Relaxed structures: Sr2NiCu

Films of Sr2NiCu with (10-10) faces were cut to different thicknesses. Each has the bulk's composition, and bare surfaces. Indices refer to the conventional cell of the ordered crystal (P63/mmc). The in-plane lattice was held at the bulk's, and all atoms relaxed.

The (10-10) surface of Sr2NiCu (P63/mmc), 3.6 Å film, relaxed in r2SCAN:
8
Lattice="4.1952 0 0 0 15.7336 0 0 0 15.3984" pbc="T T F"
Cu 0 3.933 6.119
Ni 2.098 3.933 7.196
Sr 0 9.894 7.151
Sr 0 13.707 7.151
Sr 0 2.027 8.247
Sr 0 5.84 8.247
Ni 2.098 11.8 8.202
Cu 0 11.8 9.279

The (10-10) surface of Sr2NiCu (P63/mmc), 3.6 Å film, relaxed in PBEsol:
8
Lattice="4.1556 0 0 0 15.4068 0 0 0 15.3984" pbc="T T F"
Cu 0 3.852 6.355
Sr 0 9.673 6.927
Sr 0 13.437 6.927
Ni 2.078 3.852 7.48
Ni 2.078 11.555 7.919
Sr 0 1.97 8.472
Sr 0 5.734 8.472
Cu 0 11.555 9.043

The (10-10) surface of Sr2NiCu (P63/mmc), 3.6 Å film, relaxed in r2SCAN+rVV10:
8
Lattice="4.1726 0 0 0 15.5955 0 0 0 15.3984" pbc="T T F"
Cu 0 3.899 6.28
Sr 0 9.788 6.993
Sr 0 13.605 6.993
Ni 2.086 3.899 7.364
Ni 2.086 11.697 8.035
Sr 0 1.991 8.405
Sr 0 5.807 8.405
Cu 0 11.697 9.119

The (10-10) surface of Sr2NiCu (P63/mmc), 7.2 Å film, relaxed in r2SCAN:
16
Lattice="4.1952 0 0 0 15.7336 0 0 0 18.996" pbc="T T F"
Cu 0 3.933 6.497
Sr 0 9.903 6.725
Sr 0 13.697 6.725
Ni 2.098 3.933 7.606
Ni 2.098 11.8 7.907
Sr 0 1.929 8.643
Sr 0 5.938 8.643
Cu 0 11.8 9.062
Cu 2.098 3.933 9.934
Sr 2.098 9.796 10.353
Sr 2.098 13.805 10.353
Ni 0 3.933 11.089
Ni 0 11.8 11.39
Sr 2.098 2.036 12.271
Sr 2.098 5.831 12.271
Cu 2.098 11.8 12.499

The (10-10) surface of Sr2NiCu (P63/mmc), 7.2 Å film, relaxed in PBEsol:
16
Lattice="4.1556 0 0 0 15.4068 0 0 0 18.996" pbc="T T F"
Cu 0 3.852 6.513
Sr 0 9.68 6.737
Sr 0 13.43 6.737
Ni 2.078 3.852 7.631
Ni 2.078 11.555 7.872
Sr 0 1.898 8.677
Sr 0 5.805 8.677
Cu 0 11.555 9.039
Cu 2.078 3.852 9.957
Sr 2.078 9.602 10.319
Sr 2.078 13.509 10.319
Ni 0 3.852 11.124
Ni 0 11.555 11.365
Sr 2.078 1.977 12.258
Sr 2.078 5.727 12.258
Cu 2.078 11.555 12.483

The (10-10) surface of Sr2NiCu (P63/mmc), 7.2 Å film, relaxed in r2SCAN+rVV10:
16
Lattice="4.1726 0 0 0 15.5955 0 0 0 18.996" pbc="T T F"
Cu 0 3.899 6.499
Sr 0 9.802 6.725
Sr 0 13.592 6.725
Ni 2.086 3.899 7.615
Ni 2.086 11.697 7.908
Sr 0 1.9 8.648
Sr 0 5.897 8.648
Cu 0 11.697 9.06
Cu 2.086 3.899 9.936
Sr 2.086 9.698 10.348
Sr 2.086 13.695 10.348
Ni 0 3.899 11.088
Ni 0 11.697 11.381
Sr 2.086 2.004 12.271
Sr 2.086 5.794 12.271
Cu 2.086 11.697 12.497

The (10-10) surface of Sr2NiCu (P63/mmc), 10.8 Å film, relaxed in r2SCAN:
24
Lattice="4.1952 0 0 0 15.7336 0 0 0 22.5936" pbc="T T F"
Cu 0 3.933 6.548
Sr 0 9.906 6.653
Sr 0 13.694 6.653
Ni 2.098 3.933 7.646
Ni 2.098 11.8 7.881
Sr 0 1.924 8.674
Sr 0 5.943 8.674
Cu 0 11.8 9.054
Cu 2.098 3.933 9.977
Sr 2.098 9.814 10.244
Sr 2.098 13.787 10.244
Ni 0 3.933 11.133
Ni 0 11.8 11.461
Sr 2.098 1.947 12.35
Sr 2.098 5.92 12.35
Cu 2.098 11.8 12.616
Cu 0 3.933 13.539
Sr 0 9.791 13.92
Sr 0 13.809 13.92
Ni 2.098 3.933 14.712
Ni 2.098 11.8 14.947
Sr 0 2.039 15.941
Sr 0 5.828 15.941
Cu 0 11.8 16.045

The (10-10) surface of Sr2NiCu (P63/mmc), 10.8 Å film, relaxed in PBEsol:
24
Lattice="4.1556 0 0 0 15.4068 0 0 0 22.5936" pbc="T T F"
Cu 0 3.852 6.575
Sr 0 9.683 6.679
Sr 0 13.427 6.679
Ni 2.078 3.852 7.683
Ni 2.078 11.555 7.86
Sr 0 1.889 8.718
Sr 0 5.815 8.718
Cu 0 11.555 9.041
Cu 2.078 3.852 10.007
Sr 2.078 9.607 10.227
Sr 2.078 13.503 10.227
Ni 0 3.852 11.16
Ni 0 11.555 11.434
Sr 2.078 1.904 12.367
Sr 2.078 5.8 12.367
Cu 2.078 11.555 12.587
Cu 0 3.852 13.552
Sr 0 9.592 13.875
Sr 0 13.518 13.875
Ni 2.078 3.852 14.733
Ni 2.078 11.555 14.911
Sr 0 1.979 15.915
Sr 0 5.724 15.915
Cu 0 11.555 16.019

The (10-10) surface of Sr2NiCu (P63/mmc), 10.8 Å film, relaxed in r2SCAN+rVV10:
24
Lattice="4.1726 0 0 0 15.5955 0 0 0 22.5936" pbc="T T F"
Cu 0 3.899 6.555
Sr 0 9.806 6.663
Sr 0 13.588 6.663
Ni 2.086 3.899 7.661
Ni 2.086 11.697 7.892
Sr 0 1.895 8.683
Sr 0 5.902 8.683
Cu 0 11.697 9.064
Cu 2.086 3.899 9.984
Sr 2.086 9.713 10.248
Sr 2.086 13.68 10.248
Ni 0 3.899 11.134
Ni 0 11.697 11.459
Sr 2.086 1.915 12.346
Sr 2.086 5.882 12.346
Cu 2.086 11.697 12.61
Cu 0 3.899 13.529
Sr 0 9.693 13.911
Sr 0 13.7 13.911
Ni 2.086 3.899 14.702
Ni 2.086 11.697 14.933
Sr 0 2.008 15.93
Sr 0 5.79 15.93
Cu 0 11.697 16.038
